Relaxed structures: Ti3NbC3N

In Ti3NbC3N, every Nb atom was replaced by V, Mo or Hf. Each began in the structure of Ti3NbC3N, and the atoms and the lattice relaxed within its symmetry.

Ti3NbC3N (Amm2), relaxed in PBEsol (our DFT code):
{"group": "Amm2", "cell": {"a": 3.054, "b": 6.107, "c": 8.624}, "sites": [["C", "2b", 0.5, 0, 0.248], ["C", "4d", 0, 0.2452, 0.9998], ["N", "2b", 0.5, 0, 0.7527], ["Nb", "2b", 0.5, 0, 0.4988], ["Ti", "2b", 0.5, 0, 0], ["Ti", "4d", 0, 0.2492, 0.2504]]}

Ti3NbC3N (Amm2), relaxed in AM05 (VASP):
{"group": "Amm2", "cell": {"a": 3.055, "b": 6.112, "c": 8.636}, "sites": [["C", "2b", 0.5, 0, 0.2475], ["C", "4d", 0, 0.2443, 0.9998], ["N", "2b", 0.5, 0, 0.7534], ["Nb", "2b", 0.5, 0, 0.4985], ["Ti", "2b", 0.5, 0, 0.0001], ["Ti", "4d", 0, 0.2494, 0.2504]]}

Ti3NbC3N (Amm2), relaxed in r2SCAN+D3(BJ)-ATM+SOC (our DFT code):
{"group": "Amm2", "cell": {"a": 3.069, "b": 6.138, "c": 8.666}, "sites": [["C", "2b", 0.5, 0, 0.2483], ["C", "4d", 0, 0.2456, 0.9998], ["N", "2b", 0.5, 0, 0.7526], ["Nb", "2b", 0.5, 0, 0.4984], ["Ti", "2b", 0.5, 0, 0.0003], ["Ti", "4d", 0, 0.2488, 0.2504]]}

Ti3VC3N (Amm2), relaxed in PBEsol (our DFT code):
{"group": "Amm2", "cell": {"a": 2.981, "b": 5.973, "c": 8.476}, "sites": [["C", "2b", 0.5, 0, 0.2533], ["C", "4d", 0, 0.2436, 0.4997], ["N", "2b", 0.5, 0, 0.7492], ["Ti", "2b", 0.5, 0, 0.002], ["Ti", "4d", 0, 0.2477, 0.7504], ["V", "2b", 0.5, 0, 0.4954]]}

Ti3VC3N (Amm2), relaxed in AM05 (VASP):
{"group": "Amm2", "cell": {"a": 2.981, "b": 5.973, "c": 8.476}, "sites": [["C", "2b", 0.5, 0, 0.2532], ["C", "4d", 0, 0.2436, 0.4997], ["N", "2b", 0.5, 0, 0.7491], ["Ti", "2b", 0.5, 0, 0.002], ["Ti", "4d", 0, 0.2477, 0.7504], ["V", "2b", 0.5, 0, 0.4955]]}

Ti3VC3N (Amm2), relaxed in r2SCAN+D3(BJ)-ATM+SOC (our DFT code):
{"group": "Amm2", "cell": {"a": 2.995, "b": 6.0, "c": 8.523}, "sites": [["C", "2b", 0.5, 0, 0.2532], ["C", "4d", 0, 0.2436, 0.4996], ["N", "2b", 0.5, 0, 0.7497], ["Ti", "2b", 0.5, 0, 0.0025], ["Ti", "4d", 0, 0.2477, 0.7505], ["V", "2b", 0.5, 0, 0.4944]]}

Ti3MoC3N (Amm2), relaxed in PBEsol (our DFT code):
{"group": "Amm2", "cell": {"a": 3.013, "b": 6.056, "c": 8.579}, "sites": [["C", "2b", 0.5, 0, 0.249], ["C", "4d", 0, 0.2486, 0.9999], ["Mo", "2b", 0.5, 0, 0.4927], ["N", "2b", 0.5, 0, 0.7528], ["Ti", "2b", 0.5, 0, 0.0039], ["Ti", "4d", 0, 0.2471, 0.7509]]}

Ti3MoC3N (Amm2), relaxed in AM05 (VASP):
{"group": "Amm2", "cell": {"a": 3.011, "b": 6.052, "c": 8.574}, "sites": [["C", "2b", 0.5, 0, 0.2494], ["C", "4d", 0, 0.2492, 0.9999], ["Mo", "2b", 0.5, 0, 0.4925], ["N", "2b", 0.5, 0, 0.7525], ["Ti", "2b", 0.5, 0, 0.004], ["Ti", "4d", 0, 0.2471, 0.7509]]}

Ti3MoC3N (Amm2), relaxed in r2SCAN+D3(BJ)-ATM+SOC (our DFT code):
{"group": "Amm2", "cell": {"a": 3.028, "b": 6.085, "c": 8.627}, "sites": [["C", "2b", 0.5, 0, 0.249], ["C", "4d", 0, 0.2489, 0.9998], ["Mo", "2b", 0.5, 0, 0.4912], ["N", "2b", 0.5, 0, 0.7533], ["Ti", "2b", 0.5, 0, 0.0048], ["Ti", "4d", 0, 0.247, 0.7511]]}

Ti3HfC3N (Amm2), relaxed in PBEsol (our DFT code):
{"group": "Amm2", "cell": {"a": 3.09, "b": 6.175, "c": 8.685}, "sites": [["C", "2b", 0.5, 0, 0.2453], ["C", "4d", 0, 0.2405, 0], ["Hf", "2b", 0.5, 0, 0.5025], ["N", "2b", 0.5, 0, 0.7541], ["Ti", "2b", 0.5, 0, 0.9979], ["Ti", "4d", 0, 0.2465, 0.2501]]}

Ti3HfC3N (Amm2), relaxed in AM05 (VASP):
{"group": "Amm2", "cell": {"a": 3.088, "b": 6.172, "c": 8.678}, "sites": [["C", "2b", 0.5, 0, 0.2454], ["C", "4d", 0, 0.2407, 0.0001], ["Hf", "2b", 0.5, 0, 0.5027], ["N", "2b", 0.5, 0, 0.7537], ["Ti", "2b", 0.5, 0, 0.9978], ["Ti", "4d", 0, 0.2463, 0.2501]]}

Ti3HfC3N (Amm2), relaxed in r2SCAN+D3(BJ)-ATM+SOC (our DFT code):
{"group": "Amm2", "cell": {"a": 3.103, "b": 6.207, "c": 8.724}, "sites": [["C", "2b", 0.5, 0, 0.2456], ["C", "4d", 0, 0.2412, 0], ["Hf", "2b", 0.5, 0, 0.5026], ["N", "2b", 0.5, 0, 0.7537], ["Ti", "2b", 0.5, 0, 0.9979], ["Ti", "4d", 0, 0.2457, 0.25]]}

Ti3HfC3N (Amm2), held on the lattice of Ti3NbC3N, relaxed in r2SCAN (our DFT code):
{"group": "Amm2", "cell": {"a": 3.076, "b": 6.152, "c": 8.686}, "sites": [["C", "2b", 0.5, 0, 0.2455], ["C", "4d", 0, 0.2407, 0], ["Hf", "2b", 0.5, 0, 0.5023], ["N", "2b", 0.5, 0, 0.7538], ["Ti", "2b", 0.5, 0, 0.9982], ["Ti", "4d", 0, 0.2463, 0.25]]}

Ti3HfC3N (Amm2), held on the lattice of Ti3NbC3N, relaxed in PBEsol (our DFT code):
{"group": "Amm2", "cell": {"a": 3.054, "b": 6.107, "c": 8.624}, "sites": [["C", "2b", 0.5, 0, 0.2452], ["C", "4d", 0, 0.24, 0], ["Hf", "2b", 0.5, 0, 0.5021], ["N", "2b", 0.5, 0, 0.7542], ["Ti", "2b", 0.5, 0, 0.9982], ["Ti", "4d", 0, 0.2472, 0.2501]]}

Ti3HfC3N (Amm2), held on the lattice of Ti3NbC3N, relaxed in AM05 (VASP):
{"group": "Amm2", "cell": {"a": 3.056, "b": 6.112, "c": 8.635}, "sites": [["C", "2b", 0.5, 0, 0.2454], ["C", "4d", 0, 0.2402, 0.0001], ["Hf", "2b", 0.5, 0, 0.5024], ["N", "2b", 0.5, 0, 0.7538], ["Ti", "2b", 0.5, 0, 0.9981], ["Ti", "4d", 0, 0.247, 0.2501]]}

Ti3HfC3N (Amm2), held on the lattice of Ti3NbC3N, relaxed in r2SCAN+D3(BJ)-ATM+SOC (our DFT code):
{"group": "Amm2", "cell": {"a": 3.069, "b": 6.139, "c": 8.666}, "sites": [["C", "2b", 0.5, 0, 0.2456], ["C", "4d", 0, 0.2408, 0], ["Hf", "2b", 0.5, 0, 0.5022], ["N", "2b", 0.5, 0, 0.7538], ["Ti", "2b", 0.5, 0, 0.9982], ["Ti", "4d", 0, 0.2464, 0.25]]}
